Crystal record: ZrHfC (R3m)

ZrHfC was modelled from ZrTiC (R3m; itself made from Ti2C by substitution) by replacing Ti by Hf.

Method
We optimised the atoms and lattice with plane-wave PBEsol, keeping the symmetry. For comparison we relaxed it with the machine-learned potential SevenNet-l3i5.

Computing times, on virtual CPUs of a shared Intel Xeon (Granite Rapids) server
Method | k-points | One run
PBEsol | 13×13×13 | 78 s on 1 CPU
r2SCAN | 13×13×13 | 76 s on 1 CPU
SevenNet-l3i5 | n/a | under 1 s on 1 CPU
One run is the wall time to compute the 3-atom cell from scratch, at fixed geometry with those k-points, plus any analysis of its bands, orbitals and charges, which differs between methods.

The formation energy's elemental references include diamond-cubic C. The plasma energy is the unscreened one, from the bands' slopes on the Fermi surface, which was sampled on a fine grid of its own, and not on the k-mesh. It is not the plasmon's energy, which is shifted by transitions between bands. Among metals that have been measured, Drude fits to optical data mostly come within 10% of such values for simple and noble metals. They are up to about 40% lower for transition metals and their compounds, and lower still for strongly correlated ones. The mean over directions is a root mean square. Spin-orbit coupling can matter with Hf: in tests on metals with 5d elements, it lowered the plasma energy by 5% typically and 17% at most. The resistivity is only the part that phonons cause in a perfect, ordered crystal, by the Boltzmann equation with harmonic phonons and no thermal expansion. In tests, half of 39 compounds measured 1.2 to 2 times PBEsol's, in part from their defects. A third measured more, carbides often several times as much, and a few somewhat less. Spin-orbit coupling is left out, and can matter with Hf: in tests with Ta, W, Re, Ir and Pt, leaving it out put the resistivity 4 to 36% low. The mean over directions is the inverse of the mean conductivity, and is near a polycrystal's value.

Properties
Formation energy (eV/atom): PBEsol gives −0.702, SevenNet-l3i5 gives −0.718
Volume per atom (Å³): PBEsol gives 16.34, SevenNet-l3i5 gives 17.45
Resistivity from phonons at 300 K (mean over directions), in μΩ cm: PBEsol gives 22.3
Drude plasma energy (mean over directions), in eV: PBEsol gives 3.96

It has no band gap in PBEsol, and the states at the Fermi level are mainly Zr d and Hf d. r2SCAN in a DFT program disagrees on the resistivity from phonons at 300 K (mean over directions), giving 30.0 μΩ cm.

Stability
At 0 K, PBEsol finds no imaginary vibration in a supercell of 81 atoms.

Structure
data_ZrHfC
_symmetry_space_group_name_H-M 'R3m'
_symmetry_Int_Tables_number 160
_cell_length_a 3.278
_cell_length_b 3.278
_cell_length_c 15.807
_cell_angle_alpha 90
_cell_angle_beta 90
_cell_angle_gamma 120
loop_
_atom_site_label
_atom_site_fract_x
_atom_site_fract_y
_atom_site_fract_z
C1 0 0 0.4984
Hf1 0 0 0.7552
Zr1 0 0 0.2464